Relaxed structures: Pb2ZrNbO6

Hydrostatic pressure was applied to Pb2ZrNbO6. The atoms and the lattice relaxed at each pressure.

Pb2ZrNbO6 (P4/mmm), unstable to distortion according to a learned potential, relaxed in LDA (SIESTA):
{"group": "P4/mmm", "cell": {"a": 5.753, "c": 4.071}, "sites": [["Nb", "1c", 0.5, 0.5, 0], ["O", "1b", 0, 0, 0.5], ["O", "1d", 0.5, 0.5, 0.5], ["O", "4j", 0.2556, 0.2556, 0], ["Pb", "2e", 0, 0.5, 0.5], ["Zr", "1a", 0, 0, 0]]}

Pb2ZrNbO6 (P4/mmm), at 4 GPa, relaxed in r2SCAN (VASP):
{"group": "P4/mmm", "cell": {"a": 5.772, "c": 4.085}, "sites": [["Nb", "1c", 0.5, 0.5, 0], ["O", "1b", 0, 0, 0.5], ["O", "1d", 0.5, 0.5, 0.5], ["O", "4j", 0.2556, 0.2556, 0], ["Pb", "2e", 0, 0.5, 0.5], ["Zr", "1a", 0, 0, 0]]}

Pb2ZrNbO6 (P4/mmm), at 4 GPa, relaxed in PBEsol (VASP):
{"group": "P4/mmm", "cell": {"a": 5.745, "c": 4.065}, "sites": [["Nb", "1c", 0.5, 0.5, 0], ["O", "1b", 0, 0, 0.5], ["O", "1d", 0.5, 0.5, 0.5], ["O", "4j", 0.2558, 0.2558, 0], ["Pb", "2e", 0, 0.5, 0.5], ["Zr", "1a", 0, 0, 0]]}

Pb2ZrNbO6 (P4/mmm), at 4 GPa, relaxed in LDA (SIESTA):
{"group": "P4/mmm", "cell": {"a": 5.715, "c": 4.044}, "sites": [["Nb", "1c", 0.5, 0.5, 0], ["O", "1b", 0, 0, 0.5], ["O", "1d", 0.5, 0.5, 0.5], ["O", "4j", 0.2554, 0.2554, 0], ["Pb", "2e", 0, 0.5, 0.5], ["Zr", "1a", 0, 0, 0]]}

Pb2ZrNbO6 (P4/mmm), at 8 GPa, relaxed in r2SCAN (VASP):
{"group": "P4/mmm", "cell": {"a": 5.735, "c": 4.059}, "sites": [["Nb", "1c", 0.5, 0.5, 0], ["O", "1b", 0, 0, 0.5], ["O", "1d", 0.5, 0.5, 0.5], ["O", "4j", 0.2555, 0.2555, 0], ["Pb", "2e", 0, 0.5, 0.5], ["Zr", "1a", 0, 0, 0]]}

Pb2ZrNbO6 (P4/mmm), at 8 GPa, relaxed in PBEsol (VASP):
{"group": "P4/mmm", "cell": {"a": 5.708, "c": 4.039}, "sites": [["Nb", "1c", 0.5, 0.5, 0], ["O", "1b", 0, 0, 0.5], ["O", "1d", 0.5, 0.5, 0.5], ["O", "4j", 0.2556, 0.2556, 0], ["Pb", "2e", 0, 0.5, 0.5], ["Zr", "1a", 0, 0, 0]]}

Pb2ZrNbO6 (P4/mmm), at 8 GPa, relaxed in LDA (SIESTA):
{"group": "P4/mmm", "cell": {"a": 5.682, "c": 4.019}, "sites": [["Nb", "1c", 0.5, 0.5, 0], ["O", "1b", 0, 0, 0.5], ["O", "1d", 0.5, 0.5, 0.5], ["O", "4j", 0.2552, 0.2552, 0], ["Pb", "2e", 0, 0.5, 0.5], ["Zr", "1a", 0, 0, 0]]}

Pb2ZrNbO6 (P4/mmm), at 12 GPa, relaxed in r2SCAN (VASP):
{"group": "P4/mmm", "cell": {"a": 5.701, "c": 4.035}, "sites": [["Nb", "1c", 0.5, 0.5, 0], ["O", "1b", 0, 0, 0.5], ["O", "1d", 0.5, 0.5, 0.5], ["O", "4j", 0.2553, 0.2553, 0], ["Pb", "2e", 0, 0.5, 0.5], ["Zr", "1a", 0, 0, 0]]}

Pb2ZrNbO6 (P4/mmm), at 12 GPa, relaxed in PBEsol (VASP):
{"group": "P4/mmm", "cell": {"a": 5.674, "c": 4.015}, "sites": [["Nb", "1c", 0.5, 0.5, 0], ["O", "1b", 0, 0, 0.5], ["O", "1d", 0.5, 0.5, 0.5], ["O", "4j", 0.2555, 0.2555, 0], ["Pb", "2e", 0, 0.5, 0.5], ["Zr", "1a", 0, 0, 0]]}

Pb2ZrNbO6 (P4/mmm), at 12 GPa, relaxed in LDA (SIESTA):
{"group": "P4/mmm", "cell": {"a": 5.65, "c": 3.996}, "sites": [["Nb", "1c", 0.5, 0.5, 0], ["O", "1b", 0, 0, 0.5], ["O", "1d", 0.5, 0.5, 0.5], ["O", "4j", 0.2551, 0.2551, 0], ["Pb", "2e", 0, 0.5, 0.5], ["Zr", "1a", 0, 0, 0]]}
